Relaxed structures: GaI2

One point defect at a time was put into GaI2: Ga vacancy (4-fold site); I vacancy (site 2 of 2). The perfect cell has 48 atoms. Its lattice was held, and the atoms relaxed.

GaI2 (C2), relaxed in HSE06:
{"group": "C2", "cell": {"a": 11.112, "b": 8.725, "c": 7.287, "beta": 128.06}, "sites": [["Ga", "2a", 0, 0.9979, 0], ["Ga", "2b", 0, 0.4008, 0.5], ["I", "4c", 0.1628, 0.1602, 0.3745], ["I", "4c", 0.1789, 0.8314, 0.9748]]}

A neutral Ga vacancy (4-fold site) in GaI2 (C2), 48-atom cell, spin-polarized, relaxed in HSE06:
47
Lattice="-11.1114 -8.7252 0.0717 -11.1114 8.7252 0.0717 -2.1997 8.7252 -11.4609" pbc="T T T"
I -11.596 7.137 -11.35
I -15.805 7.068 -11.153
Ga -12.778 0.242 -11.098
I -9.549 3.263 -11.066
I -14.617 15.928 -10.953
I -21.564 7.877 -10.707
I -13.829 10.484 -10.003
I -19.019 5.103 -9.525
I -7.468 6.544 -9.254
Ga -9.94 1.501 -9.163
I -13.01 1.844 -9.114
Ga -16.09 4.443 -8.793
I -18.261 9.789 -8.363
Ga -9.434 8.461 -8.162
Ga -5.651 4.896 -7.837
I -17.809 1.753 -7.506
I -13.004 13.676 -7.543
I -12.243 6.675 -7.21
I -9.925 -1.23 -6.444
I -9.973 3.251 -6.208
I -16.871 6.415 -6.229
Ga -18.648 8.259 -6.248
I -15.554 -1.33 -5.936
I -14.144 3.341 -5.555
Ga -12.03 4.727 -5.605
Ga -17.57 0.209 -5.475
I -21.096 2.874 -5.545
Ga -12.439 12.402 -5.405
I -8.562 7.516 -5.27
I -14.035 10.475 -5.035
I -6.992 0.876 -4.185
I -12.371 -3.489 -3.329
I -17.237 1.508 -3.28
I -11.458 5.554 -3.198
Ga -9.118 2.787 -2.997
Ga -14.591 -1.384 -2.768
I -11.666 0.681 -2.602
Ga -19.779 3.456 -2.642
I -5.927 5.139 -2.366
Ga -13.611 7.678 -2.357
I -21.867 1.245 -1.918
I -15.382 5.142 -1.574
Ga -5.538 3.677 -0.283
Ga -11.499 -0.234 -0.192
I -7.341 1.87 -0.215
I -3.201 2.653 -0.243
I -13.748 3.486 -0.078

A neutral Ga vacancy (4-fold site) in GaI2 (C2), 48-atom cell, spin-polarized, relaxed in PBEsol:
47
Lattice="-10.6603 -8.0904 0.1776 -10.6603 8.0904 0.1776 -1.9988 8.0904 -10.7408" pbc="T T T"
I -9.366 10.344 -10.465
Ga -12.313 0.052 -10.303
I -9.207 2.73 -10.259
I -14.839 6.443 -10.349
I -3.774 6.699 -10.314
I -20.794 6.818 -9.884
I -13.1 9.851 -9.258
I -7.249 5.823 -8.688
I -17.801 5.154 -8.504
Ga -9.483 1.008 -8.175
I -12.454 1.491 -8.17
Ga -4.881 4.401 -7.942
Ga -14.908 4.005 -7.787
Ga -9.14 7.812 -7.771
I -17.09 9.355 -7.445
I -12.103 12.968 -7.22
I -16.999 1.544 -7.077
I -12.007 5.904 -7.087
I -9.21 -1.114 -5.892
I -9.473 2.952 -5.714
I -4.204 6.591 -5.648
Ga -17.485 7.86 -5.369
Ga -11.66 4.259 -5.187
I -15.772 5.95 -5.2
I -19.998 2.658 -5.098
Ga -11.77 11.565 -5.109
Ga -16.92 -0.009 -5.036
I -13.43 9.642 -4.98
I -13.682 2.73 -4.93
I -8.405 6.755 -4.896
I -6.529 0.959 -3.291
I -11.852 -3.19 -2.963
I -11.289 5.356 -2.883
I -16.62 1.236 -2.793
Ga -8.585 3.107 -2.574
Ga -13.91 -0.941 -2.527
I -10.908 0.863 -2.541
I -5.64 5.076 -2.202
Ga -13.606 7.365 -2.247
Ga -18.919 3.25 -2.084
I -21.098 1.178 -1.683
I -15.161 4.703 -1.6
Ga -10.794 -0.204 -0.202
I -3.142 2.343 -0.231
I -13.435 3.095 -0.086
Ga -5.276 3.709 -0.055
I -8.635 -1.499 0.046

A neutral Ga vacancy (4-fold site) in GaI2 (C2), 48-atom cell, spin-polarized, relaxed in r2SCAN:
47
Lattice="-11.0174 -8.4502 0.0547 -11.0174 8.4502 0.0547 -2.1967 8.4502 -11.168" pbc="T T T"
I -15.541 6.861 -10.943
Ga -12.787 0.151 -10.839
I -9.491 2.901 -10.74
I -3.819 7.066 -10.733
I -21.588 7.283 -10.572
I -13.609 10.236 -9.787
I -18.67 5.194 -9.16
I -7.568 6.189 -9.05
Ga -9.859 1.064 -8.849
I -12.857 1.612 -8.727
Ga -15.832 4.281 -8.345
I -17.89 9.462 -8.096
Ga -5.473 4.607 -7.988
Ga -9.491 8.155 -8.036
I -12.726 13.444 -7.586
I -17.644 1.64 -7.463
I -12.369 6.321 -7.212
I -9.771 -1.106 -6.291
I -9.879 3.164 -6.004
Ga -18.359 8.049 -5.954
I -4.485 7.014 -5.894
I -16.709 6.087 -5.716
I -20.825 2.899 -5.482
Ga -12.034 4.515 -5.462
Ga -17.514 0.117 -5.399
Ga -12.273 12.118 -5.449
I -14.061 2.998 -5.286
I -8.645 7.222 -5.155
I -13.898 10.187 -5.208
I -6.898 0.948 -3.858
I -12.341 -3.288 -3.32
I -17.191 1.399 -3.185
I -11.567 5.527 -3.104
Ga -8.99 2.967 -2.871
Ga -14.453 -1.149 -2.778
I -11.344 0.809 -2.68
Ga -19.546 3.404 -2.446
Ga -13.871 7.454 -2.359
I -5.785 5.162 -2.299
I -21.704 1.285 -1.914
I -15.47 4.891 -1.644
Ga -11.24 -0.197 -0.303
I -14.158 -5.862 -0.189
Ga -5.412 3.733 -0.181
I -13.718 3.285 -0.124
I -9.133 -1.563 -0.015
I -7.323 2.049 0.013

A neutral I vacancy (site 2 of 2) in GaI2 (C2), 48-atom cell, spin-polarized, relaxed in HSE06:
47
Lattice="-11.1114 -8.7252 0.0717 -11.1114 8.7252 0.0717 -2.1997 8.7252 -11.4609" pbc="T T T"
I -5.902 11.385 -11.403
I -10.075 2.894 -11.335
I -4.371 7.094 -11.323
I -10.121 11.802 -11.165
Ga -7.87 13.001 -11.202
I -7.779 5.789 -9.466
I -13.243 1.272 -9.311
I -13.369 9.976 -9.223
I -18.632 5.606 -8.948
Ga -10.26 7.706 -8.637
Ga -15.499 12.225 -8.507
Ga -15.591 3.252 -8.4
Ga -20.841 7.796 -8.352
I -12.311 5.469 -7.987
I -23.226 5.719 -7.779
I -6.579 9.691 -7.764
I -17.947 10.291 -7.654
I -10.008 11.321 -6.009
I -15.659 7.226 -5.915
Ga -12 12.913 -5.782
I -3.094 2.868 -5.719
Ga -6.558 0.056 -5.649
Ga -11.98 4.256 -5.636
I -8.736 -1.32 -5.479
I -14.101 2.648 -5.48
Ga -17.518 -0.273 -5.438
I -8.399 6.844 -5.373
I -15.283 -1.476 -5.274
I -11.772 -3.241 -3.594
I -12.141 5.917 -3.59
I -6.263 1.349 -3.482
I -17.655 1.347 -3.433
Ga -20.27 3.458 -2.925
Ga -14.642 7.853 -2.899
Ga -14.365 0.706 -2.786
Ga -8.692 4.903 -2.289
I -17.007 5.679 -2.215
I -11.53 10.096 -2.114
I -11.222 1.696 -2.04
I -16.818 -2.949 -1.758
I -20.151 -1.39 -0.163
I -13.362 -1.339 -0.21
Ga -5.783 -4.405 -0.109
I -9.12 -1.388 -0.147
Ga -11.246 0.062 -0.057
I -14.768 2.863 -0.138
Ga -11.274 8.628 -0.019

A neutral I vacancy (site 2 of 2) in GaI2 (C2), 48-atom cell, spin-polarized, relaxed in PBEsol:
47
Lattice="-10.6603 -8.0904 0.1776 -10.6603 8.0904 0.1776 -1.9988 8.0904 -10.7408" pbc="T T T"
Ga -7.339 12.061 -10.585
I -9.484 2.549 -10.469
I -14.784 6.622 -10.524
I -4.153 6.612 -10.424
I -9.506 10.721 -10.369
I -7.202 5.359 -8.613
I -12.56 9.334 -8.464
I -12.474 1.26 -8.4
I -17.765 5.337 -8.238
Ga -9.634 7.39 -7.927
Ga -14.79 3.34 -7.762
Ga -14.842 11.556 -7.815
Ga -20.068 7.395 -7.726
I -6.436 9.266 -7.436
I -11.774 13.381 -7.415
I -6.695 1.516 -7.276
I -11.673 5.145 -7.315
I -9.502 10.568 -5.491
I -14.911 6.658 -5.428
I -14.823 -1.571 -5.258
Ga -6.296 7.899 -5.263
Ga -6.347 -0.001 -5.228
I -3.056 2.474 -5.177
Ga -11.603 12.004 -5.245
I -8.465 -1.441 -4.976
Ga -11.445 3.851 -4.995
I -8.381 6.403 -5.007
I -13.7 2.439 -4.863
I -11.501 -2.778 -3.108
I -6.158 1.326 -3.056
I -16.921 1.249 -2.953
I -11.623 5.482 -2.934
Ga -13.76 0.168 -2.549
Ga -13.904 7.599 -2.508
Ga -19.265 3.634 -2.442
Ga -8.38 4.167 -2.26
I -10.74 1.436 -2.047
I -16.131 5.312 -2.008
I -5.46 5.372 -1.991
I -10.852 9.454 -1.961
I -8.561 -1.502 -0.15
I -8.559 6.611 -0.163
I -3.269 2.499 -0.11
I -13.927 2.485 -0.039
Ga -10.67 -0.062 0.058
Ga -16.031 3.945 0.161
Ga -10.712 8.008 0.154

A neutral I vacancy (site 2 of 2) in GaI2 (C2), 48-atom cell, spin-polarized, relaxed in r2SCAN:
47
Lattice="-11.0174 -8.4502 0.0547 -11.0174 8.4502 0.0547 -2.1967 8.4502 -11.168" pbc="T T T"
I -9.916 2.695 -11.014
Ga -7.743 12.623 -11.038
I -4.381 6.908 -10.924
I -9.926 11.296 -10.9
I -7.657 5.58 -9.16
I -13.114 1.298 -9.009
I -13.149 9.753 -8.984
I -18.523 5.531 -8.803
Ga -10.099 7.523 -8.389
Ga -15.502 3.256 -8.278
Ga -20.771 7.632 -8.159
Ga -15.352 11.944 -8.192
I -12.11 5.294 -7.723
I -6.709 9.564 -7.731
I -23.134 5.558 -7.648
I -17.846 10.031 -7.514
I -15.507 7.018 -5.807
I -9.953 11.038 -5.814
I -15.376 -1.553 -5.562
Ga -11.996 12.568 -5.561
Ga -6.555 0.057 -5.5
Ga -6.52 8.223 -5.525
I -3.144 2.722 -5.441
Ga -11.893 4.042 -5.382
I -8.702 -1.378 -5.32
I -8.588 6.702 -5.304
I -14.084 2.542 -5.223
I -11.84 -2.982 -3.407
I -17.558 1.3 -3.389
I -12.091 5.722 -3.355
I -6.379 1.365 -3.326
Ga -20.041 3.506 -2.821
Ga -14.467 7.683 -2.824
Ga -14.182 0.48 -2.704
Ga -8.568 4.556 -2.325
I -16.759 5.507 -2.234
I -11.143 1.483 -2.129
I -11.287 9.795 -2.127
I -16.672 -2.835 -1.946
I -8.965 -1.463 -0.205
I -14.51 2.697 -0.223
I -8.945 6.984 -0.241
I -3.479 2.682 -0.109
Ga -16.648 4.129 -0.062
Ga -11.09 -0.028 -0.029
Ga -11.134 8.352 0
I -13.21 -1.426 0.063
